Ba5Hf4O13 (I4/mmm)

Ba5Hf4O13 was built from Ba5Hf4S13 (I4/mmm) by replacing S by O.

Method
VASP relaxed the cell in r2SCAN, with PBE PAW potentials (O, Ba_sv_GW, Hf_pv), a 520 eV cutoff, Gaussian smearing of 0.1 eV. That geometry also served for the hybrid HSE06 (VASP). A copy was also relaxed with PBEsol (VASP) and the machine-learned potential MACE-MPA-0.

Computing times, on virtual CPUs of a shared Intel Xeon server
Method | k-points | One run
r2SCAN (VASP) | 5×5×5 | 3.3 min on 12 CPUs
PBEsol (VASP) | 5×5×5 | 3 min on 8 CPUs
HSE06 (VASP) | 3×3×3 | 34 min on 16 CPUs
MACE-MPA-0 | n/a | under 1 s on 1 CPU
One run is the wall time to compute the 22-atom cell from scratch, at fixed geometry with those k-points, plus any analysis of its bands, orbitals and charges, which differs between methods.

Structure
The crystal is tetragonal, I4/mmm (No. 139), with a = 4.162 Å, c = 38.434 Å. Its sites are O 2b (0, 0, 1/2), 4e (0, 0, 0.2830), 4e (0, 0, 0.3917), 8g (0, 1/2, 0.0542), 8g (0, 1/2, 0.1626); Ba 2a (0, 0, 0), 4e (0, 0, 0.1079), 4e (0, 0, 0.2137); Hf 4e (0, 0, 0.3368), 4e (0, 0, 0.4458). Hf has 6 O at 2.07 to 2.11 Å.

Properties
Property | Method and value
Band gap (eV) | r2SCAN gives 4.18, HSE06 gives 5.14, PBEsol gives 3.56
Formation energy (eV/atom) | r2SCAN gives −3.677, PBEsol gives −3.450, MACE-MPA-0 gives −3.455
Volume per atom (Å³) | r2SCAN gives 15.13, PBEsol gives 14.91, MACE-MPA-0 gives 15.60
Bulk modulus (GPa) | MACE-MPA-0 gives 140
Harmonic-mean electron mass (m_e) | r2SCAN gives 0.510

In r2SCAN the gap is indirect; the valence edge is mainly O p; the conduction edge is mainly Hf d.

Stability
At 0 K, MACE-MPA-0 finds no imaginary vibration at the zone centre.